Trigonal Pb2Ge3 from first principles

Pb2Ge3 was built from Sn2Ge3 (R3m; itself made from Ge by substitution) by replacing Sn by Pb.

How was it computed?
We optimised the atoms and lattice with plane-wave r2SCAN in our DFT code, keeping the symmetry. For comparison we relaxed it with PBEsol (our DFT code).

Computing times, on virtual CPUs of a shared AMD EPYC server
Method | k-points | One run
r2SCAN (our DFT code) | 8×8×8 | 2.2 min on 2 CPUs
PBEsol (our DFT code) | 8×8×8 | 2.3 min on 1 CPU
r2SCAN-L (VASP) | 8×8×8 | not given
HSE12 (our DFT code) | 5×5×5 | 94 s on 8 CPUs
HSE06 (our DFT code) | 8×8×8 | 3 min on 16 CPUs
One run is the wall time to compute the 10-atom cell from scratch, at fixed geometry with those k-points, plus any analysis of its bands, orbitals and charges, which differs between methods.

r2SCAN: This metal's phonons change too much with the k-mesh or smearing to give. For the thermal conductivity, force constants were fitted to randomly displaced supercells, with k-meshes of their own, for the phonons' Boltzmann equation with three-phonon, four-phonon and isotope scattering. The crystal is perfect, ordered and at its 0 K volume, and conduction and scattering by electrons are left out. With r2SCAN or PBEsol, half of about 90 measured crystals came within a fifth and nine in ten within a factor of 2, not counting the softest and most anharmonic, for which no value is given. Where a gap was too narrow for Born charges, long-range dipole forces are left out, which in tests changed a value by up to about 10%. A random alloy can conduct several times less than an ordered one, and tens of times less if its masses differ widely. A learned potential lacks long-range dipole forces, and is typically 10 to 25% from DFT.

Where are the atoms?
Trigonal, R3m (No. 160, hexagonal axes), with a = 4.388 Å, c = 54.138 Å
Ge 3a (0, 0, 0.3512), 3a (0, 0, 0.7532), 3a (0, 0, 0.1552), 3a (0, 0, 0.2007), 3a (0, 0, 0.5473), 3a (0, 0, 0.5928)
Pb 3a (0, 0, 0.9998), 3a (0, 0, 0.4018), 3a (0, 0, 0.8037), 3a (0, 0, 0.9443)

What does the calculation predict?
Method | Formation energy (eV/atom) | Volume per atom (Å³) | Mean lattice thermal conductivity at 300 K (W/(m K)) | Bulk modulus (GPa)
r2SCAN | 0.209 | 30.09 | 8.0 | n/a
PBEsol | 0.251 | 29.84 | 4.5 | 44

It has no band gap in r2SCAN, and the states at the Fermi level are mainly Ge p and Pb p. It has none in HSE06 either.

What is known of its stability?
At 0 K, r2SCAN finds no imaginary vibration at the zone centre, though the machine-learned potential PET-OMAD-S finds a vibration that is very soft or unstable. In r2SCAN it is unstable against its elements.